Relaxed structures: MgY4Zn2Al

Films of MgY4Zn2Al with (10-10) faces were cut to different thicknesses. Each has the bulk's composition, and bare surfaces. Indices refer to the conventional cell of the ordered crystal (R-3m). On the cubic axes of the simpler crystal in which Mg and Al aren't told apart, (10-10) is of the type {211}. The in-plane lattice was held at the bulk's, and all atoms relaxed.

MgY4Zn2Al (R-3m), relaxed in PBEsol:
{"group": "R-3m", "cell": {"a": 5.077, "c": 24.963}, "sites": [["Al", "3b", 0, 0, 0.5], ["Mg", "3a", 0, 0, 0], ["Y", "6c", 0, 0, 0.1283], ["Y", "6c", 0, 0, 0.3787], ["Zn", "6c", 0, 0, 0.2556]]}

MgY4Zn2Al (R-3m), relaxed in r2SCAN+D3(BJ)-ATM:
{"group": "R-3m", "cell": {"a": 5.118, "c": 25.164}, "sites": [["Al", "3b", 0, 0, 0.5], ["Mg", "3a", 0, 0, 0], ["Y", "6c", 0, 0, 0.1284], ["Y", "6c", 0, 0, 0.3788], ["Zn", "6c", 0, 0, 0.2568]]}

The (10-10) surface of MgY4Zn2Al (R-3m), 4.4 Å film, relaxed in r2SCAN:
24
Lattice="5.1426 0 0 0 25.29 0 0 0 15.9316" pbc="T T F"
Mg 2.571 8.426 6.104
Y 2.571 11.794 6.286
Y 2.571 4.896 6.44
Y 2.571 17.8 6.373
Al 2.571 20.885 6.784
Zn 2.571 14.828 6.992
Y 2.571 23.933 7.01
Zn 2.571 1.934 7.092
Zn 0 10.329 7.197
Y 0 7.287 7.783
Y 0 13.54 7.889
Al 0 4.215 7.966
Mg 0 16.86 7.966
Y 0 20.18 8.043
Y 0 1.143 8.148
Zn 0 23.391 8.734
Zn 2.571 6.496 8.84
Y 2.571 9.787 8.921
Zn 2.571 18.892 8.94
Al 2.571 12.835 9.148
Y 2.571 3.534 9.492
Y 2.571 15.92 9.559
Y 2.571 21.926 9.645
Mg 2.571 0.004 9.827

The (10-10) surface of MgY4Zn2Al (R-3m), 4.4 Å film, relaxed in PBEsol:
24
Lattice="5.0768 0 0 0 24.9649 0 0 0 15.9316" pbc="T T F"
Mg 2.538 8.329 6.084
Y 2.538 11.64 6.355
Y 2.538 17.596 6.403
Y 2.538 4.875 6.466
Al 2.538 20.674 6.741
Zn 2.538 14.648 6.969
Y 2.538 23.693 7.01
Zn 2.538 1.936 7.061
Zn 0 10.211 7.272
Y 0 7.204 7.776
Y 0 13.383 7.914
Al 0 4.161 7.966
Mg 0 16.643 7.966
Y 0 19.903 8.017
Y 0 1.117 8.156
Zn 0 23.075 8.66
Zn 2.538 6.386 8.87
Y 2.538 9.593 8.921
Zn 2.538 18.638 8.962
Al 2.538 12.613 9.191
Y 2.538 3.447 9.466
Y 2.538 15.691 9.528
Y 2.538 21.646 9.576
Mg 2.538 24.958 9.848

The (10-10) surface of MgY4Zn2Al (R-3m), 4.4 Å film, relaxed in r2SCAN+D3(BJ)-ATM:
24
Lattice="5.1174 0 0 0 25.166 0 0 0 15.9316" pbc="T T F"
Mg 2.559 8.391 6.096
Y 2.559 11.745 6.282
Y 2.559 4.872 6.431
Y 2.559 17.709 6.356
Al 2.559 20.785 6.771
Zn 2.559 14.764 7.002
Y 2.559 23.818 7.007
Zn 2.559 1.929 7.093
Zn 0 10.281 7.192
Y 0 7.254 7.777
Y 0 13.473 7.891
Al 0 4.194 7.966
Mg 0 16.777 7.966
Y 0 20.082 8.041
Y 0 1.135 8.155
Zn 0 23.273 8.74
Zn 2.559 6.46 8.838
Y 2.559 9.736 8.924
Zn 2.559 18.791 8.929
Al 2.559 12.77 9.161
Y 2.559 3.517 9.501
Y 2.559 15.846 9.575
Y 2.559 21.81 9.65
Mg 2.559 25.163 9.836

The (10-10) surface of MgY4Zn2Al (R-3m), 5.9 Å film, relaxed in r2SCAN:
32
Lattice="5.1426 0 0 0 25.29 0 0 0 17.3974" pbc="T T F"
Mg 2.571 8.3 6.384
Y 2.571 11.55 6.451
Y 2.571 17.924 6.515
Y 2.571 23.986 6.671
Al 2.571 21.049 6.798
Y 2.571 5 7.047
Zn 2.571 14.879 6.98
Zn 2.571 2.08 7.368
Y 0 13.535 7.369
Zn 0 10.265 7.487
Y 0 0.824 7.747
Mg 0 16.638 7.74
Y 0 19.984 7.746
Zn 0 23.065 8.059
Al 0 3.89 8.206
Y 0 7.188 8.155
Y 2.571 9.672 9.242
Al 2.571 12.97 9.191
Zn 2.571 19.085 9.339
Mg 2.571 0.222 9.657
Y 2.571 16.036 9.651
Y 2.571 22.166 9.651
Zn 2.571 6.595 9.91
Y 2.571 3.325 10.028
Zn 0 14.781 10.029
Y 0 11.86 10.35
Zn 0 1.981 10.417
Al 0 21.101 10.599
Y 0 18.164 10.727
Y 0 5.31 10.947
Y 0 24.226 10.883
Mg 0 8.56 11.013

The (10-10) surface of MgY4Zn2Al (R-3m), 5.9 Å film, relaxed in PBEsol:
32
Lattice="5.0768 0 0 0 24.9649 0 0 0 17.3974" pbc="T T F"
Mg 2.538 8.198 6.398
Y 2.538 11.398 6.462
Y 2.538 17.729 6.512
Y 2.538 23.751 6.742
Zn 2.538 14.671 6.939
Al 2.538 20.832 6.93
Y 2.538 4.949 7.046
Zn 2.538 2.058 7.412
Y 0 13.288 7.391
Zn 0 10.123 7.519
Mg 0 16.361 7.632
Y 0 19.625 7.711
Y 0 0.763 7.86
Zn 0 22.668 8.045
Al 0 3.824 8.197
Y 0 7.077 8.171
Y 2.538 9.566 9.226
Al 2.538 12.819 9.201
Zn 2.538 18.94 9.352
Y 2.538 15.881 9.537
Y 2.538 21.983 9.686
Mg 2.538 0.283 9.765
Zn 2.538 6.52 9.879
Y 2.538 3.355 10.006
Zn 0 14.585 9.986
Y 0 11.694 10.351
Zn 0 1.972 10.459
Al 0 20.776 10.467
Y 0 17.857 10.655
Y 0 5.245 10.935
Y 0 23.879 10.886
Mg 0 8.445 10.999

The (10-10) surface of MgY4Zn2Al (R-3m), 5.9 Å film, relaxed in r2SCAN+D3(BJ)-ATM:
32
Lattice="5.1174 0 0 0 25.166 0 0 0 17.3974" pbc="T T F"
Mg 2.559 8.272 6.403
Y 2.559 11.503 6.447
Y 2.559 17.831 6.516
Y 2.559 23.886 6.655
Al 2.559 20.958 6.819
Y 2.559 4.969 6.985
Zn 2.559 14.801 6.995
Zn 2.559 2.068 7.352
Y 0 13.447 7.406
Zn 0 10.205 7.489
Y 0 0.812 7.744
Mg 0 16.538 7.737
Y 0 19.859 7.748
Zn 0 22.931 8.041
Y 0 7.13 8.149
Al 0 3.873 8.179
Y 2.559 9.647 9.249
Al 2.559 12.904 9.218
Zn 2.559 19.012 9.356
Y 2.559 22.084 9.65
Mg 2.559 0.24 9.661
Y 2.559 15.966 9.653
Zn 2.559 6.573 9.909
Y 2.559 3.331 9.991
Zn 0 14.71 10.045
Zn 0 1.976 10.402
Y 0 11.808 10.412
Al 0 20.985 10.578
Y 0 18.057 10.742
Y 0 24.112 10.882
Y 0 5.274 10.95
Mg 0 8.505 10.994

The (10-10) surface of MgY4Zn2Al (R-3m), 7.3 Å film, relaxed in r2SCAN:
40
Lattice="5.1426 0 0 0 25.29 0 0 0 18.8631" pbc="T T F"
Mg 2.571 8.426 6.163
Y 2.571 11.721 6.522
Y 2.571 23.997 6.524
Y 2.571 4.986 6.55
Al 2.571 20.939 6.559
Y 2.571 17.886 6.673
Zn 2.571 1.978 6.799
Zn 2.571 14.812 7.044
Zn 0 10.238 7.368
Y 0 1.022 7.773
Al 0 4.066 7.854
Y 0 7.142 7.912
Mg 0 16.684 7.942
Y 0 20.094 7.906
Y 0 13.54 7.971
Zn 0 23.322 8.131
Y 2.571 9.501 9.106
Mg 2.571 0 9.432
Zn 2.571 6.331 9.424
Al 2.571 12.645 9.432
Zn 2.571 18.959 9.44
Y 2.571 22.05 9.399
Y 2.571 3.24 9.465
Y 2.571 15.789 9.757
Zn 0 1.968 10.732
Mg 0 8.606 10.921
Y 0 11.75 10.892
Y 0 5.196 10.957
Y 0 18.148 10.951
Al 0 21.224 11.009
Y 0 24.268 11.09
Zn 0 15.052 11.495
Zn 2.571 10.478 11.82
Zn 2.571 23.312 12.065
Y 2.571 7.404 12.19
Y 2.571 1.293 12.339
Al 2.571 4.351 12.305
Y 2.571 13.569 12.341
Y 2.571 20.304 12.313
Mg 2.571 16.864 12.7

The (10-10) surface of MgY4Zn2Al (R-3m), 7.3 Å film, relaxed in PBEsol:
40
Lattice="5.0768 0 0 0 24.9649 0 0 0 18.8631" pbc="T T F"
Mg 2.538 8.336 6.197
Y 2.538 4.974 6.616
Y 2.538 11.587 6.575
Al 2.538 20.712 6.58
Y 2.538 23.735 6.561
Y 2.538 17.681 6.683
Zn 2.538 1.991 6.834
Zn 2.538 14.643 7.036
Zn 0 10.164 7.487
Y 0 1.003 7.832
Al 0 4.017 7.885
Y 0 7.076 7.944
Mg 0 16.476 7.927
Y 0 19.807 7.944
Y 0 13.375 8.011
Zn 0 22.98 8.131
Y 2.538 9.38 9.137
Mg 2.538 0 9.432
Zn 2.538 6.262 9.426
Al 2.538 12.482 9.432
Zn 2.538 18.703 9.438
Y 2.538 21.767 9.39
Y 2.538 3.198 9.473
Y 2.538 15.585 9.726
Zn 0 1.985 10.732
Y 0 5.158 10.919
Mg 0 8.489 10.936
Y 0 11.59 10.852
Y 0 17.889 10.919
Al 0 20.947 10.978
Y 0 23.962 11.031
Zn 0 14.801 11.376
Zn 2.538 10.322 11.827
Zn 2.538 22.974 12.029
Y 2.538 7.283 12.18
Y 2.538 19.991 12.247
Y 2.538 1.23 12.302
Al 2.538 4.253 12.283
Y 2.538 13.378 12.288
Mg 2.538 16.628 12.666

The (10-10) surface of MgY4Zn2Al (R-3m), 7.3 Å film, relaxed in r2SCAN+D3(BJ)-ATM:
40
Lattice="5.1174 0 0 0 25.166 0 0 0 18.8631" pbc="T T F"
Mg 2.559 8.391 6.151
Y 2.559 4.964 6.543
Y 2.559 11.676 6.513
Y 2.559 23.881 6.523
Al 2.559 20.833 6.563
Y 2.559 17.785 6.675
Zn 2.559 1.972 6.803
Zn 2.559 14.742 7.065
Zn 0 10.193 7.364
Y 0 1.01 7.77
Al 0 4.04 7.854
Y 0 7.107 7.899
Y 0 19.99 7.921
Y 0 13.472 7.973
Mg 0 16.605 7.974
Zn 0 23.202 8.143
Y 2.559 9.458 9.088
Mg 2.559 0 9.432
Zn 2.559 6.311 9.42
Al 2.559 12.583 9.432
Zn 2.559 18.855 9.443
Y 2.559 21.939 9.401
Y 2.559 3.227 9.463
Y 2.559 15.708 9.776
Zn 0 1.964 10.72
Y 0 5.176 10.943
Mg 0 8.561 10.89
Y 0 11.694 10.891
Y 0 18.059 10.964
Al 0 21.126 11.01
Y 0 24.156 11.093
Zn 0 14.973 11.499
Zn 2.559 10.424 11.798
Zn 2.559 23.194 12.06
Y 2.559 7.381 12.188
Y 2.559 1.285 12.34
Al 2.559 4.333 12.301
Y 2.559 20.202 12.321
Y 2.559 13.49 12.35
Mg 2.559 16.775 12.712
